Relaxed structures: Ti4Ni4GeSi3

In Ti4Ni4GeSi3, every Ti atom was replaced by V or Zr. Each began in the structure of Ti4Ni4GeSi3, and the atoms and the lattice relaxed within its symmetry.

Zr4Ni4GeSi3 (Pm), held on the lattice of Ti4Ni4GeSi3, relaxed in PBEsol (VASP):
{"group": "Pm", "cell": {"a": 6.119, "b": 3.645, "c": 6.986, "beta": 90.26}, "sites": [["Ge", "1b", 0.7287, 0.5, 0.883], ["Ni", "1a", 0.1429, 0, 0.4378], ["Ni", "1a", 0.6409, 0, 0.0685], ["Ni", "1b", 0.3507, 0.5, 0.9378], ["Ni", "1b", 0.8608, 0.5, 0.5571], ["Si", "1a", 0.2734, 0, 0.1155], ["Si", "1a", 0.7737, 0, 0.3861], ["Si", "1b", 0.2265, 0.5, 0.614], ["Zr", "1a", 0.0213, 0, 0.814], ["Zr", "1a", 0.517, 0, 0.6839], ["Zr", "1b", 0.4815, 0.5, 0.316], ["Zr", "1b", 0.9826, 0.5, 0.1861]]}
